Relaxed structures: TiNbB2

Films of TiNbB2 with (010) faces were cut to different thicknesses. Each has the bulk's composition, and bare surfaces. Indices refer to the conventional cell of the ordered crystal (Amm2). The in-plane lattice was held at the bulk's, and all atoms relaxed.

The (010) surface of TiNbB2 (Amm2), 4.9 Å film, relaxed in r2SCAN:
12
Lattice="3.0961 0 0 0 8.6462 0 0 0 16.2653" pbc="T T F"
B 0.001 0.359 6.648
Ti 0.001 3.157 6.557
Nb 1.549 5.583 6.566
B 1.549 8.205 6.641
Nb 1.549 1.306 8.133
B 1.549 3.836 8.133
B 0.001 4.821 8.133
Ti 0.001 7.308 8.133
B 0.001 0.359 9.617
B 1.549 8.205 9.624
Ti 0.001 3.157 9.709
Nb 1.549 5.583 9.699

The (010) surface of TiNbB2 (Amm2), 4.9 Å film, relaxed in PBEsol:
12
Lattice="3.0837 0 0 0 8.5827 0 0 0 16.2653" pbc="T T F"
Ti 0.001 3.122 6.574
Nb 1.542 5.548 6.578
B 0.001 0.366 6.66
B 1.542 8.137 6.657
Nb 1.542 1.303 8.133
B 1.542 3.805 8.133
B 0.001 4.788 8.133
Ti 0.001 7.254 8.133
B 0.001 0.366 9.606
B 1.542 8.137 9.608
Ti 0.001 3.122 9.691
Nb 1.542 5.548 9.687

The (010) surface of TiNbB2 (Amm2), 6.5 Å film, relaxed in r2SCAN:
16
Lattice="3.0961 0 0 0 8.6462 0 0 0 17.898" pbc="T T F"
Ti 0.001 3.226 6.537
B 0.001 0.326 6.606
Nb 1.549 5.567 6.605
B 1.549 8.162 6.618
Nb 1.549 1.289 8.041
Ti 0.001 7.344 8.128
B 1.549 3.846 8.155
B 0.001 4.825 8.186
B 0.001 0.502 9.712
B 1.549 8.169 9.744
Ti 0.001 3.02 9.77
Nb 1.549 5.612 9.857
Nb 1.549 1.244 11.293
B 1.549 3.839 11.28
B 0.001 4.649 11.292
Ti 0.001 7.549 11.361

The (010) surface of TiNbB2 (Amm2), 6.5 Å film, relaxed in PBEsol:
16
Lattice="3.0837 0 0 0 8.5827 0 0 0 17.898" pbc="T T F"
B 0.001 0.333 6.622
Ti 0.001 3.192 6.563
Nb 1.543 5.529 6.626
B 1.543 8.098 6.635
Nb 1.543 1.286 8.049
Ti 0.001 7.289 8.13
B 1.543 3.811 8.165
B 0.001 4.791 8.195
B 0.001 0.5 9.703
B 1.543 8.103 9.733
Ti 0.001 2.998 9.768
Nb 1.543 5.577 9.849
Nb 1.543 1.238 11.273
B 1.543 3.807 11.263
B 0.001 4.625 11.276
Ti 0.001 7.483 11.335

The (010) surface of TiNbB2 (Amm2), 8.2 Å film, relaxed in r2SCAN:
20
Lattice="3.0961 0 0 0 8.6462 0 0 0 19.5307" pbc="T T F"
Ti 0.001 3.191 6.521
Nb 1.549 5.566 6.56
B 0.001 0.353 6.66
B 1.549 8.182 6.661
Nb 1.549 1.299 8.094
B 1.549 3.819 8.116
B 0.001 4.816 8.13
Ti 0.001 7.339 8.145
B 0.001 0.485 9.765
Ti 0.001 3.097 9.765
Nb 1.549 5.57 9.765
B 1.549 8.18 9.765
Nb 1.549 1.299 11.437
B 1.549 3.819 11.415
B 0.001 4.816 11.401
Ti 0.001 7.339 11.386
B 0.001 0.353 12.87
B 1.549 8.182 12.869
Ti 0.001 3.191 13.009
Nb 1.549 5.566 12.971

The (010) surface of TiNbB2 (Amm2), 8.2 Å film, relaxed in PBEsol:
20
Lattice="3.0837 0 0 0 8.5827 0 0 0 19.5307" pbc="T T F"
Ti 0.001 3.158 6.554
Nb 1.543 5.527 6.583
B 0.001 0.355 6.681
B 1.543 8.117 6.686
Nb 1.543 1.293 8.108
B 1.543 3.788 8.133
B 0.001 4.784 8.145
Ti 0.001 7.285 8.155
B 0.001 0.485 9.765
Ti 0.001 3.074 9.765
Nb 1.543 5.537 9.765
B 1.543 8.114 9.765
Nb 1.543 1.293 11.422
B 1.543 3.788 11.397
B 0.001 4.784 11.386
Ti 0.001 7.285 11.376
B 0.001 0.355 12.849
B 1.543 8.117 12.845
Nb 1.543 5.527 12.947
Ti 0.001 3.158 12.976

The (010) surface of TiNbB2 (Amm2), 9.8 Å film, relaxed in r2SCAN:
24
Lattice="3.0961 0 0 0 8.6462 0 0 0 21.1634" pbc="T T F"
Ti 0.001 3.206 6.533
B 0.001 0.346 6.636
Nb 1.549 5.556 6.568
B 1.549 8.177 6.639
Nb 1.549 1.3 8.063
B 1.549 3.826 8.138
Ti 0.001 7.329 8.125
B 0.001 4.821 8.157
B 0.001 0.483 9.728
B 1.549 8.159 9.739
Ti 0.001 3.088 9.784
Nb 1.549 5.585 9.793
Nb 1.549 1.262 11.37
B 1.549 3.836 11.424
B 0.001 4.806 11.435
Ti 0.001 7.411 11.379
B 0.001 0.498 13.007
Ti 0.001 3.006 13.039
B 1.549 8.149 13.025
Nb 1.549 5.624 13.101
B 1.549 3.854 14.524
B 0.001 4.669 14.527
Nb 1.549 1.233 14.596
Ti 0.001 7.529 14.63

The (010) surface of TiNbB2 (Amm2), 9.8 Å film, relaxed in PBEsol:
24
Lattice="3.0837 0 0 0 8.5827 0 0 0 21.1634" pbc="T T F"
Ti 0.001 3.172 6.572
Nb 1.543 5.515 6.597
B 0.001 0.35 6.665
B 1.543 8.112 6.671
Nb 1.543 1.296 8.084
Ti 0.001 7.275 8.141
B 1.543 3.793 8.163
B 0.001 4.789 8.177
B 0.001 0.485 9.734
B 1.543 8.095 9.745
Ti 0.001 3.066 9.79
Nb 1.543 5.549 9.799
Nb 1.543 1.258 11.364
B 1.543 3.803 11.418
B 0.001 4.776 11.429
Ti 0.001 7.357 11.373
B 0.001 0.498 12.986
Ti 0.001 2.984 13.023
B 1.543 8.085 13.001
Nb 1.543 5.587 13.079
B 1.543 3.82 14.492
B 0.001 4.641 14.498
Nb 1.543 1.224 14.566
Ti 0.001 7.463 14.591
